Relaxed structures: Pt2Si

Biaxial strain was applied to Pt2Si in the (110) plane. Positive strain is tensile. The atoms and the rest of the lattice relaxed, so that the only stress is the imposed one.

Pt2Si (I4/mmm), +1.2% biaxial strain in the (110) plane, relaxed in PBEsol (VASP):
{"group": "Fmmm", "cell": {"a": 5.517, "b": 5.622, "c": 6.022}, "sites": [["Pt", "8f", 0.25, 0.25, 0.25], ["Si", "4a", 0, 0, 0]]}

Pt2Si (I4/mmm), +2.4% biaxial strain in the (110) plane, relaxed in PBEsol (VASP):
{"group": "Fmmm", "cell": {"a": 5.483, "b": 5.689, "c": 6.094}, "sites": [["Pt", "8f", 0.25, 0.25, 0.25], ["Si", "4a", 0, 0, 0]]}

Pt2Si (I4/mmm), +3.6% biaxial strain in the (110) plane, relaxed in PBEsol (VASP):
{"group": "Fmmm", "cell": {"a": 5.452, "b": 5.755, "c": 6.165}, "sites": [["Pt", "8f", 0.25, 0.25, 0.25], ["Si", "4a", 0, 0, 0]]}

Pt2Si (I4/mmm), +3.6% biaxial strain in the (110) plane, other dimensions held, relaxed in PBEsol (VASP):
{"group": "Fmmm", "cell": {"a": 5.555, "b": 5.755, "c": 6.165}, "sites": [["Pt", "8f", 0.25, 0.25, 0.25], ["Si", "4a", 0, 0, 0]]}
